Relaxed structures: ScTiRh

In ScTiRh, one Rh atom in 8 was replaced by Fe, Ir or Au. All runs used one cell of 24 atoms, in which the atoms and the lattice relaxed.

ScTiRh (P4/nmm), relaxed in PBEsol (our DFT code):
{"group": "P4/nmm", "origin": 2, "cell": {"a": 3.041, "c": 11.179}, "sites": [["Rh", "2c", 0.25, 0.25, 0.716], ["Sc", "2c", 0.25, 0.25, 0.1298], ["Ti", "2c", 0.25, 0.25, 0.4218]]}

ScTiRh (P4/nmm), relaxed in BEEF-vdW (VASP):
{"group": "P4/nmm", "origin": 2, "cell": {"a": 3.086, "c": 11.279}, "sites": [["Rh", "2c", 0.25, 0.25, 0.7178], ["Sc", "2c", 0.25, 0.25, 0.1273], ["Ti", "2c", 0.25, 0.25, 0.4218]]}

ScTiRh (P4/nmm), relaxed in r2SCAN+rVV10 (our DFT code):
{"group": "P4/nmm", "origin": 2, "cell": {"a": 3.054, "c": 11.275}, "sites": [["Rh", "2c", 0.25, 0.25, 0.7164], ["Sc", "2c", 0.25, 0.25, 0.1301], ["Ti", "2c", 0.25, 0.25, 0.4212]]}

ScTiRh (P4/nmm), relaxed in HSE06 (our DFT code):
{"group": "P4/nmm", "origin": 2, "cell": {"a": 3.055, "c": 11.355}, "sites": [["Rh", "2c", 0.25, 0.25, 0.718], ["Sc", "2c", 0.25, 0.25, 0.1334], ["Ti", "2c", 0.25, 0.25, 0.4216]]}

ScTiRh (P4/nmm), relaxed in HISS (our DFT code):
{"group": "P4/nmm", "origin": 2, "cell": {"a": 3.048, "c": 11.363}, "sites": [["Rh", "2c", 0.25, 0.25, 0.7178], ["Sc", "2c", 0.25, 0.25, 0.1338], ["Ti", "2c", 0.25, 0.25, 0.4218]]}

Fe substituting for Rh in ScTiRh (P4/nmm), 1 in 8, relaxed in r2SCAN (our DFT code):
{"group": "I4mm", "cell": {"a": 6.127, "c": 22.496}, "sites": [["Fe", "2a", 0, 0, 0.3566], ["Rh", "2a", 0, 0, 0.8586], ["Rh", "4b", 0, 0.5, 0.3582], ["Rh", "8c", 0.2495, 0.2495, 0.6418], ["Sc", "2a", 0, 0, 0.0657], ["Sc", "2a", 0, 0, 0.5644], ["Sc", "4b", 0, 0.5, 0.066], ["Sc", "8c", 0.2459, 0.2459, 0.4327], ["Ti", "2a", 0, 0, 0.211], ["Ti", "2a", 0, 0, 0.7119], ["Ti", "4b", 0, 0.5, 0.2109], ["Ti", "8c", 0.2452, 0.2452, 0.2909]]}

Fe substituting for Rh in ScTiRh (P4/nmm), 1 in 8, relaxed in PBEsol (our DFT code):
{"group": "I4mm", "cell": {"a": 6.082, "c": 22.207}, "sites": [["Fe", "2a", 0, 0, 0.3559], ["Rh", "2a", 0, 0, 0.8585], ["Rh", "4b", 0, 0.5, 0.3581], ["Rh", "8c", 0.2494, 0.2494, 0.6421], ["Sc", "2a", 0, 0, 0.0648], ["Sc", "2a", 0, 0, 0.564], ["Sc", "4b", 0, 0.5, 0.0651], ["Sc", "8c", 0.2455, 0.2455, 0.4334], ["Ti", "2a", 0, 0, 0.2111], ["Ti", "2a", 0, 0, 0.7126], ["Ti", "4b", 0, 0.5, 0.2112], ["Ti", "8c", 0.2452, 0.2452, 0.2906]]}

Fe substituting for Rh in ScTiRh (P4/nmm), 1 in 8, relaxed in BEEF-vdW (VASP):
{"group": "I4mm", "cell": {"a": 6.175, "c": 22.348}, "sites": [["Fe", "2a", 0, 0, 0.3572], ["Rh", "2a", 0, 0, 0.8596], ["Rh", "4b", 0, 0.5, 0.359], ["Rh", "8c", 0.2494, 0.2494, 0.641], ["Sc", "2a", 0, 0, 0.0633], ["Sc", "2a", 0, 0, 0.5622], ["Sc", "4b", 0, 0.5, 0.0638], ["Sc", "8c", 0.2453, 0.2453, 0.4347], ["Ti", "2a", 0, 0, 0.211], ["Ti", "2a", 0, 0, 0.7126], ["Ti", "4b", 0, 0.5, 0.2113], ["Ti", "8c", 0.245, 0.245, 0.2907]]}

Fe substituting for Rh in ScTiRh (P4/nmm), 1 in 8, relaxed in r2SCAN+rVV10 (our DFT code):
{"group": "I4mm", "cell": {"a": 6.107, "c": 22.41}, "sites": [["Fe", "2a", 0, 0, 0.3566], ["Rh", "2a", 0, 0, 0.8586], ["Rh", "4b", 0, 0.5, 0.3582], ["Rh", "8c", 0.2495, 0.2495, 0.6418], ["Sc", "2a", 0, 0, 0.065], ["Sc", "2a", 0, 0, 0.564], ["Sc", "4b", 0, 0.5, 0.0654], ["Sc", "8c", 0.246, 0.246, 0.4333], ["Ti", "2a", 0, 0, 0.211], ["Ti", "2a", 0, 0, 0.712], ["Ti", "4b", 0, 0.5, 0.2109], ["Ti", "8c", 0.2452, 0.2452, 0.2909]]}

Fe substituting for Rh in ScTiRh (P4/nmm), 1 in 8, relaxed in HSE06 (our DFT code):
{"group": "I4mm", "cell": {"a": 6.117, "c": 22.544}, "sites": [["Fe", "2a", 0, 0, 0.3585], ["Rh", "2a", 0, 0, 0.8593], ["Rh", "4b", 0, 0.5, 0.3588], ["Rh", "8c", 0.2497, 0.2497, 0.6407], ["Sc", "2a", 0, 0, 0.0656], ["Sc", "2a", 0, 0, 0.5652], ["Sc", "4b", 0, 0.5, 0.0676], ["Sc", "8c", 0.247, 0.247, 0.4318], ["Ti", "2a", 0, 0, 0.2112], ["Ti", "2a", 0, 0, 0.7121], ["Ti", "4b", 0, 0.5, 0.2114], ["Ti", "8c", 0.2449, 0.2449, 0.2905]]}

Fe substituting for Rh in ScTiRh (P4/nmm), 1 in 8, relaxed in HISS (our DFT code):
{"group": "I4mm", "cell": {"a": 6.104, "c": 22.535}, "sites": [["Fe", "2a", 0, 0, 0.3586], ["Rh", "2a", 0, 0, 0.8591], ["Rh", "4b", 0, 0.5, 0.3588], ["Rh", "8c", 0.2497, 0.2497, 0.6407], ["Sc", "2a", 0, 0, 0.0657], ["Sc", "2a", 0, 0, 0.5655], ["Sc", "4b", 0, 0.5, 0.0676], ["Sc", "8c", 0.2475, 0.2475, 0.4318], ["Ti", "2a", 0, 0, 0.2112], ["Ti", "2a", 0, 0, 0.7121], ["Ti", "4b", 0, 0.5, 0.2114], ["Ti", "8c", 0.2448, 0.2448, 0.2905]]}

Ir substituting for Rh in ScTiRh (P4/nmm), 1 in 8, relaxed in r2SCAN (our DFT code):
{"group": "I4mm", "cell": {"a": 6.131, "c": 22.628}, "sites": [["Ir", "2a", 0, 0, 0.3587], ["Rh", "2a", 0, 0, 0.8579], ["Rh", "4b", 0, 0.5, 0.358], ["Rh", "8c", 0.25, 0.25, 0.6419], ["Sc", "2a", 0, 0, 0.066], ["Sc", "2a", 0, 0, 0.5656], ["Sc", "4b", 0, 0.5, 0.0656], ["Sc", "8c", 0.2497, 0.2497, 0.4343], ["Ti", "2a", 0, 0, 0.2111], ["Ti", "2a", 0, 0, 0.7105], ["Ti", "4b", 0, 0.5, 0.2106], ["Ti", "8c", 0.2499, 0.2499, 0.2893]]}

Ir substituting for Rh in ScTiRh (P4/nmm), 1 in 8, relaxed in PBEsol (our DFT code):
{"group": "I4mm", "cell": {"a": 6.087, "c": 22.35}, "sites": [["Ir", "2a", 0, 0, 0.3585], ["Rh", "2a", 0, 0, 0.8577], ["Rh", "4b", 0, 0.5, 0.3577], ["Rh", "8c", 0.25, 0.25, 0.6421], ["Sc", "2a", 0, 0, 0.0653], ["Sc", "2a", 0, 0, 0.5648], ["Sc", "4b", 0, 0.5, 0.065], ["Sc", "8c", 0.2498, 0.2498, 0.435], ["Ti", "2a", 0, 0, 0.2113], ["Ti", "2a", 0, 0, 0.7107], ["Ti", "4b", 0, 0.5, 0.2108], ["Ti", "8c", 0.2499, 0.2499, 0.2891]]}

Ir substituting for Rh in ScTiRh (P4/nmm), 1 in 8, relaxed in BEEF-vdW (VASP):
{"group": "I4mm", "cell": {"a": 6.175, "c": 22.546}, "sites": [["Ir", "2a", 0, 0, 0.3593], ["Rh", "2a", 0, 0, 0.8586], ["Rh", "4b", 0, 0.5, 0.3586], ["Rh", "8c", 0.2499, 0.2499, 0.6412], ["Sc", "2a", 0, 0, 0.0642], ["Sc", "2a", 0, 0, 0.5635], ["Sc", "4b", 0, 0.5, 0.0637], ["Sc", "8c", 0.2495, 0.2495, 0.4362], ["Ti", "2a", 0, 0, 0.2113], ["Ti", "2a", 0, 0, 0.7108], ["Ti", "4b", 0, 0.5, 0.2109], ["Ti", "8c", 0.2497, 0.2497, 0.2891]]}

Ir substituting for Rh in ScTiRh (P4/nmm), 1 in 8, relaxed in r2SCAN+rVV10 (our DFT code):
{"group": "I4mm", "cell": {"a": 6.111, "c": 22.543}, "sites": [["Ir", "2a", 0, 0, 0.3587], ["Rh", "2a", 0, 0, 0.8579], ["Rh", "4b", 0, 0.5, 0.358], ["Rh", "8c", 0.25, 0.25, 0.6419], ["Sc", "2a", 0, 0, 0.0655], ["Sc", "2a", 0, 0, 0.5651], ["Sc", "4b", 0, 0.5, 0.0651], ["Sc", "8c", 0.2497, 0.2497, 0.4348], ["Ti", "2a", 0, 0, 0.211], ["Ti", "2a", 0, 0, 0.7104], ["Ti", "4b", 0, 0.5, 0.2105], ["Ti", "8c", 0.2499, 0.2499, 0.2894]]}

Ir substituting for Rh in ScTiRh (P4/nmm), 1 in 8, relaxed in HSE06 (our DFT code):
{"group": "I4mm", "cell": {"a": 6.114, "c": 22.714}, "sites": [["Ir", "2a", 0, 0, 0.3589], ["Rh", "2a", 0, 0, 0.8589], ["Rh", "4b", 0, 0.5, 0.3588], ["Rh", "8c", 0.2499, 0.2499, 0.641], ["Sc", "2a", 0, 0, 0.0673], ["Sc", "2a", 0, 0, 0.5667], ["Sc", "4b", 0, 0.5, 0.0666], ["Sc", "8c", 0.2495, 0.2495, 0.4333], ["Ti", "2a", 0, 0, 0.2114], ["Ti", "2a", 0, 0, 0.7108], ["Ti", "4b", 0, 0.5, 0.2107], ["Ti", "8c", 0.2498, 0.2498, 0.2891]]}

Ir substituting for Rh in ScTiRh (P4/nmm), 1 in 8, relaxed in HISS (our DFT code):
{"group": "I4mm", "cell": {"a": 6.1, "c": 22.722}, "sites": [["Ir", "2a", 0, 0, 0.3587], ["Rh", "2a", 0, 0, 0.8588], ["Rh", "4b", 0, 0.5, 0.3587], ["Rh", "8c", 0.25, 0.25, 0.6411], ["Sc", "2a", 0, 0, 0.0677], ["Sc", "2a", 0, 0, 0.5671], ["Sc", "4b", 0, 0.5, 0.0669], ["Sc", "8c", 0.2495, 0.2495, 0.433], ["Ti", "2a", 0, 0, 0.2115], ["Ti", "2a", 0, 0, 0.7109], ["Ti", "4b", 0, 0.5, 0.2107], ["Ti", "8c", 0.2497, 0.2497, 0.2891]]}

Au substituting for Rh in ScTiRh (P4/nmm), 1 in 8, relaxed in r2SCAN (our DFT code):
{"group": "I4mm", "cell": {"a": 6.145, "c": 22.676}, "sites": [["Au", "2a", 0, 0, 0.3572], ["Rh", "2a", 0, 0, 0.8585], ["Rh", "4b", 0, 0.5, 0.3584], ["Rh", "8c", 0.2497, 0.2497, 0.1415], ["Sc", "2a", 0, 0, 0.0654], ["Sc", "2a", 0, 0, 0.5655], ["Sc", "4b", 0, 0.5, 0.065], ["Sc", "8c", 0.2463, 0.2463, 0.937], ["Ti", "2a", 0, 0, 0.2109], ["Ti", "2a", 0, 0, 0.7091], ["Ti", "4b", 0, 0.5, 0.21], ["Ti", "8c", 0.2452, 0.2452, 0.7881]]}

Au substituting for Rh in ScTiRh (P4/nmm), 1 in 8, relaxed in PBEsol (our DFT code):
{"group": "I4mm", "cell": {"a": 6.097, "c": 22.407}, "sites": [["Au", "2a", 0, 0, 0.3571], ["Rh", "2a", 0, 0, 0.8583], ["Rh", "4b", 0, 0.5, 0.3581], ["Rh", "8c", 0.2496, 0.2496, 0.1418], ["Sc", "2a", 0, 0, 0.0649], ["Sc", "2a", 0, 0, 0.565], ["Sc", "4b", 0, 0.5, 0.0642], ["Sc", "8c", 0.2461, 0.2461, 0.9377], ["Ti", "2a", 0, 0, 0.2111], ["Ti", "2a", 0, 0, 0.7092], ["Ti", "4b", 0, 0.5, 0.2102], ["Ti", "8c", 0.2453, 0.2453, 0.7879]]}

Au substituting for Rh in ScTiRh (P4/nmm), 1 in 8, relaxed in BEEF-vdW (VASP):
{"group": "I4mm", "cell": {"a": 6.194, "c": 22.573}, "sites": [["Au", "2a", 0, 0, 0.3583], ["Rh", "2a", 0, 0, 0.859], ["Rh", "4b", 0, 0.5, 0.3589], ["Rh", "8c", 0.2496, 0.2496, 0.1408], ["Sc", "2a", 0, 0, 0.0633], ["Sc", "2a", 0, 0, 0.564], ["Sc", "4b", 0, 0.5, 0.0628], ["Sc", "8c", 0.2458, 0.2458, 0.9393], ["Ti", "2a", 0, 0, 0.2109], ["Ti", "2a", 0, 0, 0.7092], ["Ti", "4b", 0, 0.5, 0.2102], ["Ti", "8c", 0.2453, 0.2453, 0.7878]]}

Au substituting for Rh in ScTiRh (P4/nmm), 1 in 8, relaxed in r2SCAN+rVV10 (our DFT code):
{"group": "I4mm", "cell": {"a": 6.125, "c": 22.587}, "sites": [["Au", "2a", 0, 0, 0.3573], ["Rh", "2a", 0, 0, 0.8584], ["Rh", "4b", 0, 0.5, 0.3583], ["Rh", "8c", 0.2497, 0.2497, 0.1416], ["Sc", "2a", 0, 0, 0.065], ["Sc", "2a", 0, 0, 0.5651], ["Sc", "4b", 0, 0.5, 0.0646], ["Sc", "8c", 0.2464, 0.2464, 0.9375], ["Ti", "2a", 0, 0, 0.2109], ["Ti", "2a", 0, 0, 0.7091], ["Ti", "4b", 0, 0.5, 0.21], ["Ti", "8c", 0.2453, 0.2453, 0.7881]]}

Au substituting for Rh in ScTiRh (P4/nmm), 1 in 8, relaxed in HSE06 (our DFT code):
{"group": "I4mm", "cell": {"a": 6.125, "c": 22.768}, "sites": [["Au", "2a", 0, 0, 0.3559], ["Rh", "2a", 0, 0, 0.8596], ["Rh", "4b", 0, 0.5, 0.3597], ["Rh", "8c", 0.2498, 0.2498, 0.1409], ["Sc", "2a", 0, 0, 0.0662], ["Sc", "2a", 0, 0, 0.566], ["Sc", "4b", 0, 0.5, 0.0662], ["Sc", "8c", 0.2468, 0.2468, 0.9363], ["Ti", "2a", 0, 0, 0.2113], ["Ti", "2a", 0, 0, 0.7091], ["Ti", "4b", 0, 0.5, 0.2101], ["Ti", "8c", 0.2444, 0.2444, 0.7878]]}

Au substituting for Rh in ScTiRh (P4/nmm), 1 in 8, relaxed in HISS (our DFT code):
{"group": "I4mm", "cell": {"a": 6.11, "c": 22.784}, "sites": [["Au", "2a", 0, 0, 0.3554], ["Rh", "2a", 0, 0, 0.8594], ["Rh", "4b", 0, 0.5, 0.3598], ["Rh", "8c", 0.2499, 0.2499, 0.1409], ["Sc", "2a", 0, 0, 0.0667], ["Sc", "2a", 0, 0, 0.566], ["Sc", "4b", 0, 0.5, 0.0664], ["Sc", "8c", 0.2471, 0.2471, 0.9361], ["Ti", "2a", 0, 0, 0.2115], ["Ti", "2a", 0, 0, 0.7091], ["Ti", "4b", 0, 0.5, 0.2101], ["Ti", "8c", 0.2442, 0.2442, 0.7878]]}
